Computed properties of Ni5CoPd3Pt (Pmm2)

This crystal was built from Fe5CoPt4 (Pmmm) by replacing 75% of the Pt by Pd in an ordered pattern, then replacing Fe by Cu, then replacing Cu by Ni.

r2SCAN: meta-GGA DFT, gave the structure
PBEsol: plane-wave DFT, relaxed for itself
MACE-MPA-0: machine-learned potential, relaxed for itself

Computing times, on virtual CPUs of a shared AMD EPYC server
Method | k-points | One run
r2SCAN | 12×9×2 | 3 min on 2 CPUs
PBEsol | 12×9×2 | 94 s on 2 CPUs
r2SCAN (second run) | 12×9×2 | 2.4 min on 2 CPUs
HSE06 | 11×9×2 | 2.5 min on 12 CPUs
MACE-MPA-0 | n/a | under 1 s on 1 CPU
One run is the wall time to compute the 10-atom cell from scratch, at fixed geometry with those k-points, plus any analysis of its bands, orbitals and charges, which differs between methods.

r2SCAN tends to overstate a metal's moments. The density of states is a broadened average over interpolated bands, and can be 20% or more from the value at the Fermi level itself. Bulk Ni5CoPd3Pt was computed with parallel spins. At its relaxed geometry under PBEsol, one antiparallel start ends within 15 meV per magnetic atom, so the true order is left open. A review of the runs doubts the volume per atom, spin moment per atom, density of states and formation energy from HSE06, as the run may have ended in a false, metastable or unconverged electronic or spin state.

The crystal is orthorhombic (Pmm2). Its primitive cell in extended XYZ format, in Å:
10
Lattice="2.646 0 0 0 3.5477 0 0 0 13.3343" pbc="T T T"
Ni 0 0 0.011
Ni 0 0 2.721
Ni 0 0 10.593
Ni 0 0 5.488
Ni 0 0 7.856
Co 1.323 1.774 6.67
Pt 1.323 1.774 1.367
Pd 1.323 1.774 11.954
Pd 1.323 1.774 4.114
Pd 1.323 1.774 9.231

Property | r2SCAN | PBEsol | MACE-MPA-0
Formation energy (eV/atom) | −0.004 | 0.014 | 0.009
Spin moment per atom (μB) | 0.75 | 0.67 | n/a
Volume per atom (Å³) | 12.52 | 12.26 | 12.86
Bulk modulus (GPa) | n/a | n/a | 191
Density of states at E_F (states/eV per atom) | 1.00 | 1.34 | n/a

It has no band gap in r2SCAN.

At 0 K, MACE-MPA-0 finds no imaginary vibration in a supercell of 80 atoms.